Relaxed structures: WGeSi

In WGeSi, one W atom in 9 was replaced by Nb, Mo or Hf. All runs used one cell of 27 atoms, in which the atoms and the lattice relaxed.

Nb substituting for W in WGeSi (I4mm), 1 in 9, relaxed in PBEsol (GPAW):
{"group": "I4mm", "cell": {"a": 9.787, "c": 8.044}, "sites": [["Ge", "2a", 0, 0, 0.3336], ["Ge", "8c", 0.1668, 0.1668, 0.8346], ["Ge", "8d", 0, 0.3331, 0.3346], ["Nb", "2a", 0, 0, 0.0022], ["Si", "2a", 0, 0, 0.6607], ["Si", "8c", 0.168, 0.168, 0.1629], ["Si", "8d", 0, 0.3331, 0.6623], ["W", "8c", 0.167, 0.167, 0.5031], ["W", "8d", 0, 0.3343, 0.0034]]}

Mo substituting for W in WGeSi (I4mm), 1 in 9, relaxed in PBEsol (GPAW):
{"group": "I4mm", "cell": {"a": 9.769, "c": 8.011}, "sites": [["Ge", "2a", 0, 0, 0.3336], ["Ge", "8c", 0.1663, 0.1663, 0.8348], ["Ge", "8d", 0, 0.3333, 0.3346], ["Mo", "2a", 0, 0, 0.0031], ["Si", "2a", 0, 0, 0.6616], ["Si", "8c", 0.1667, 0.1667, 0.1622], ["Si", "8d", 0, 0.3332, 0.6623], ["W", "8c", 0.1665, 0.1665, 0.5032], ["W", "8d", 0, 0.3332, 0.0033]]}

Hf substituting for W in WGeSi (I4mm), 1 in 9, relaxed in PBEsol (GPAW):
{"group": "I4mm", "cell": {"a": 9.815, "c": 8.079}, "sites": [["Ge", "2a", 0, 0, 0.3344], ["Ge", "8c", 0.1685, 0.1685, 0.8337], ["Ge", "8d", 0, 0.3329, 0.3346], ["Hf", "2a", 0, 0, 0.0019], ["Si", "2a", 0, 0, 0.6588], ["Si", "8c", 0.1704, 0.1704, 0.1642], ["Si", "8d", 0, 0.3327, 0.6622], ["W", "8c", 0.1673, 0.1673, 0.503], ["W", "8d", 0, 0.3346, 0.0035]]}
